Relaxed structures: ScCu2In

In ScCu2In, one Cu atom in 16 was replaced by Mn or Pt. All runs used one cell of 32 atoms, in which the atoms and the lattice relaxed.

Mn substituting for Cu in ScCu2In (Fm-3m), 1 in 16, spin-polarized, relaxed in PBEsol (GPAW):
{"group": "F-43m", "cell": {"a": 12.653}, "sites": [["Cu", "4b", 0, 0, 0.5], ["Cu", "4c", 0.25, 0.25, 0.25], ["Cu", "4d", 0.25, 0.25, 0.75], ["Cu", "24f", 0, 0, 0.2464], ["Cu", "24g", 0.0003, 0.25, 0.25], ["In", "16e", 0.1244, 0.1244, 0.6244], ["In", "16e", 0.1259, 0.1259, 0.1259], ["Mn", "4a", 0, 0, 0], ["Sc", "16e", 0.1245, 0.1245, 0.3755], ["Sc", "16e", 0.1265, 0.1265, 0.8735]]}

Pt substituting for Cu in ScCu2In (Fm-3m), 1 in 16, relaxed in PBEsol (GPAW):
{"group": "F-43m", "cell": {"a": 12.667}, "sites": [["Cu", "4b", 0, 0, 0.5], ["Cu", "4c", 0.25, 0.25, 0.25], ["Cu", "4d", 0.25, 0.25, 0.75], ["Cu", "24f", 0, 0, 0.2494], ["Cu", "24g", 0.0002, 0.25, 0.25], ["In", "16e", 0.1251, 0.1251, 0.6251], ["In", "16e", 0.1274, 0.1274, 0.1274], ["Pt", "4a", 0, 0, 0], ["Sc", "16e", 0.1242, 0.1242, 0.3758], ["Sc", "16e", 0.125, 0.125, 0.875]]}
